Cubic TiIrP from first principles

This crystal was modelled from TiIrBi (F-43m) by replacing Bi by P.

The geometry is from r2SCAN (VASP, 450 eV cutoff) under symmetry constraints. Single-point runs followed with the hybrid HSE06 (VASP).

Computing times, on virtual CPUs of a shared AMD EPYC server
Method | k-points | One run
r2SCAN (VASP) | 8×8×8 | not given
SCAN (GPAW) | 8×8×8 | 64 s on 2 CPUs
MGGAC (VASP) | 8×8×8 | not given
DSH (VASP) | 5×5×5 | not given
HSE06 (VASP) | 5×5×5 | not given
PBEsol+DMFT (w2dynamics) | 18×18×18 | not given
One run is the wall time to compute the 3-atom cell from scratch, at fixed geometry with those k-points, plus any analysis of its bands, orbitals and charges, which differs between methods. One run of DSH (VASP) leaves out the run for its permittivity. DMFT's k-points and times are for primitive cells, which can have fewer atoms, and one run covers its bands and all the iterations of its loop.

Spin-orbit coupling is left out of the properties listed below, though the crystal holds Ir. The formation energy's elemental references include orthorhombic P. For the thermal conductivity, force constants were fitted to randomly displaced supercells, with k-meshes of their own, for the phonons' Boltzmann equation with three-phonon, four-phonon and isotope scattering. The crystal is perfect, ordered and at its 0 K volume, and conduction and scattering by electrons are left out. With r2SCAN or PBEsol, half of about 90 measured crystals came within a fifth and nine in ten within a factor of 2, not counting the softest and most anharmonic, for which no value is given. Where no program gave Born charges under r2SCAN, PBEsol's were used, which in eleven tests changed a value by up to 4%. A learned potential lacks long-range dipole forces, and is typically 10 to 25% from DFT.

data_TiIrP
_symmetry_space_group_name_H-M 'F-43m'
_symmetry_Int_Tables_number 216
_cell_length_a 5.774
_cell_length_b 5.774
_cell_length_c 5.774
_cell_angle_alpha 90
_cell_angle_beta 90
_cell_angle_gamma 90
loop_
_atom_site_label
_atom_site_fract_x
_atom_site_fract_y
_atom_site_fract_z
Ti1 0 0 0
Ir1 0.25 0.25 0.25
P1 0 0 0.5

Method | Band gap (eV) | Formation energy (eV/atom) | Volume per atom (Å³) | Mean lattice thermal conductivity at 300 K (W/(m K))
r2SCAN | 1.20 | −1.071 | 16.04 | 22.8
HSE06 | 1.88 | n/a | n/a | n/a

In r2SCAN the gap is indirect; the valence edge is mainly Ti d and Ir p; the conduction edge is mainly Ti d. Dynamical mean-field theory (PBEsol+DMFT in w2dynamics; U = 3.7 eV and J = 0.57 eV on Ti d; a static U of 2 eV on P p) describes the paramagnet at 600 K. Such results depend on U and J, and a gap is typically 0.6 eV off. The paramagnet is an insulator, whose states are 51% Ti d just below the gap and 80% just above. It has a gap of about 0.9 eV and no large unscreened d moment.

At 0 K, r2SCAN finds no imaginary vibration at the zone centre.